Relaxed structures: HfPtSe3Te

Biaxial strain was applied to a sheet of HfPtSe3Te in its plane. Positive strain is tensile. Only the atoms relaxed in the strained cells.

A sheet of HfPtSe3Te, -0.8% biaxial strain in its plane, relaxed in PBEsol (VASP):
12
Lattice="12.1567 0 0 0 3.6937 0 0 0 16.6578" pbc="T T F"
Se 1.043 1.847 6.474
Se 7.08 1.847 6.586
Se 9.952 0 6.982
Se 3.924 0 7.131
Hf 0.255 0 8.125
Hf 6.402 0 8.245
Pt 2.823 1.847 8.425
Pt 8.965 1.847 8.394
Se 11.155 1.847 9.652
Se 2.008 0 9.98
Te 4.981 1.847 10.001
Te 8.274 0 10.245

A sheet of HfPtSe3Te, +0.8% biaxial strain in its plane, relaxed in PBEsol (VASP):
12
Lattice="12.3528 0 0 0 3.7533 0 0 0 16.6578" pbc="T T F"
Se 1.06 1.877 6.503
Se 7.204 1.877 6.62
Se 10.107 0 7.014
Se 3.979 0 7.159
Hf 0.249 0 8.124
Hf 6.489 0 8.247
Pt 2.876 1.877 8.424
Pt 9.127 1.877 8.398
Se 11.334 1.877 9.631
Se 2.044 0 9.946
Te 5.057 1.877 9.969
Te 8.414 0 10.207

A sheet of HfPtSe3Te, +1.6% biaxial strain in its plane, relaxed in PBEsol (VASP):
12
Lattice="12.4508 0 0 0 3.7831 0 0 0 16.6578" pbc="T T F"
Se 1.068 1.892 6.517
Se 7.267 1.892 6.637
Se 10.185 0 7.028
Se 4.006 0 7.173
Hf 0.246 0 8.123
Hf 6.532 0 8.246
Pt 2.903 1.892 8.424
Pt 9.208 1.892 8.4
Se 11.422 1.892 9.621
Se 2.062 0 9.93
Te 5.095 1.892 9.954
Te 8.484 0 10.187
